Crystal record: Cu4MoW3O14 (P1)

Cu4MoW3O14 was modelled from Ag2Mo2O7 (P-1) by replacing Ag by Cu, then replacing 75% of the Mo by W in an ordered pattern.

The geometry is from r2SCAN (our DFT code, 500 eV cutoff). Single-point runs followed with the hybrid HSE06 (VASP). Values from PBEsol (our DFT code) follow a separate relaxation.

Computing times, on virtual CPUs of a shared AMD EPYC server
Method | k-points | One run
r2SCAN (our DFT code) | 4×4×4 | 3.9 min on 1 CPU
r2SCAN (GPAW) | 4×4×4 | not given
PBEsol (our DFT code) | 4×4×4 | 2.3 min on 1 CPU
r2SCAN+rVV10 (our DFT code) | 4×4×4 | 60 s on 2 CPUs
HSE06 (VASP) | 2×2×2 | not given
One run is the wall time to compute the 22-atom cell from scratch, at fixed geometry with those k-points, plus any analysis of its bands, orbitals and charges, which differs between methods.

Spin-orbit coupling is left out of the properties listed below, though the crystal holds W.

The crystal is triclinic (P1). Its primitive cell in extended XYZ format, in Å:
22
Lattice="0.916 0.8801 5.9094 -7.2094 -0.0429 -0.266 3.3157 -6.3107 0.1368" pbc="T T T"
O 0.624 -5.616 0.663
O -3.553 0.156 5.093
O -1.921 -4.499 0.202
O -1.047 -0.965 5.629
O -4.534 -4.14 1.482
O 1.553 -1.334 4.325
O 0.127 -3.045 1.72
O -3.096 -2.412 4.042
O -4.079 -1.374 1.74
O 1.094 -4.098 4.042
O -6.645 -0.338 1.065
O 3.638 -5.153 4.65
O -1.879 -0.098 3.076
O -1.074 -5.364 2.71
Mo -1.73 -6.13 0.943
W -1.285 0.641 4.841
W 1.036 -4.482 2.198
W -4.031 -0.98 3.579
Cu -0.854 -1.567 2.294
Cu -2.119 -3.9 3.482
Cu -3.112 -2.971 0.895
Cu 0.133 -2.541 4.911

At 0 K, PBEsol finds no imaginary vibration at the zone centre.

Method | Band gap (eV) | Formation energy (eV/atom) | Volume per atom (Å³) | Bulk modulus (GPa)
r2SCAN | 0.60 | −1.728 | 12.19 | n/a
HSE06 | 1.34 | n/a | n/a | n/a
PBEsol | 0.55 | −1.607 | 12.05 | 76

In r2SCAN the gap is indirect; the valence edge is mainly Cu d.